Relaxed structures: Sr2TiSnO6

A uniaxial stress strained Sr2TiSnO6 along [001]. Positive strain is tensile. The atoms and the rest of the lattice relaxed, so that the only stress is the imposed one.

Sr2TiSnO6 (I4/m), -0.75% uniaxial strain along [001], relaxed in PBEsol (VASP):
{"group": "I4/m", "cell": {"a": 5.598, "c": 7.969}, "sites": [["O", "4e", 0, 0, 0.2437], ["O", "8h", 0.2024, 0.285, 0], ["Sn", "2b", 0, 0, 0.5], ["Sr", "4d", 0, 0.5, 0.25], ["Ti", "2a", 0, 0, 0]]}

Sr2TiSnO6 (I4/m), +0.75% uniaxial strain along [001], relaxed in PBEsol (VASP):
{"group": "I4/m", "cell": {"a": 5.572, "c": 8.09}, "sites": [["O", "4e", 0, 0, 0.244], ["O", "8h", 0.1995, 0.2875, 0], ["Sn", "2b", 0, 0, 0.5], ["Sr", "4d", 0, 0.5, 0.25], ["Ti", "2a", 0, 0, 0]]}

Sr2TiSnO6 (I4/m), +1.5% uniaxial strain along [001], relaxed in PBEsol (VASP):
{"group": "I4/m", "cell": {"a": 5.56, "c": 8.15}, "sites": [["O", "4e", 0, 0, 0.2441], ["O", "8h", 0.1981, 0.2887, 0], ["Sn", "2b", 0, 0, 0.5], ["Sr", "4d", 0, 0.5, 0.25], ["Ti", "2a", 0, 0, 0]]}

Sr2TiSnO6 (I4/m), +1.5% uniaxial strain along [001], other dimensions held, relaxed in PBEsol (VASP):
{"group": "I4/m", "cell": {"a": 5.585, "c": 8.15}, "sites": [["O", "4e", 0, 0, 0.244], ["O", "8h", 0.1994, 0.2874, 0], ["Sn", "2b", 0, 0, 0.5], ["Sr", "4d", 0, 0.5, 0.25], ["Ti", "2a", 0, 0, 0]]}
